Monoclinic Hf2V2WMo from first principles

This crystal was built from Zr2V2WMo (C2/m; itself made from ZrVW by substitution) by replacing Zr by Hf.

Structure relaxed by PBE in a DFT program. Relaxed separately: the machine-learned potential SevenNet-0.

Computing times, on virtual CPUs of a shared Intel Xeon (Granite Rapids) server
Method | k-points | One run
PBE | 9×9×9 | 3.5 min on 1 CPU
r2SCAN | 9×9×9 | 3.1 min on 1 CPU
SevenNet-0 | n/a | under 1 s on 1 CPU
One run is the wall time to compute the 6-atom cell from scratch, at fixed geometry with those k-points, plus any analysis of its bands, orbitals and charges, which differs between methods.

The density of states is a broadened average over interpolated bands, and can be 20% or more from the value at the Fermi level itself.

The crystal is monoclinic (C2/m). Its primitive cell in POSCAR format:
Hf2V2WMo
1.0
4.5157 -2.6479 0.006
4.5157 2.6479 0.006
-3.0089 0 4.3229
V Hf Mo W
2 2 1 1
Direct
0.5 0 0.5
0 0.5 0.5
0.1246 0.1246 0.8745
0.8754 0.8754 0.1255
0.5 0.5 0.5
0.5 0.5 0

At 0 K, PBE finds no imaginary vibration at the zone centre.

Formation energy (eV/atom): PBE gives −0.128, SevenNet-0 gives −0.184
Volume per atom (Å³): PBE gives 17.25, SevenNet-0 gives 17.40
Bulk modulus (GPa): PBE gives 180, SevenNet-0 gives 175
Density of states at E_F (states/eV per atom): PBE gives 1.16
Shear modulus (GPa): PBE gives 55, SevenNet-0 gives 26
Highest phonon at Γ (cm⁻¹): PBE gives 325, SevenNet-0 gives 189

It has no band gap in PBE, and the states at the Fermi level are mainly V d and Hf d.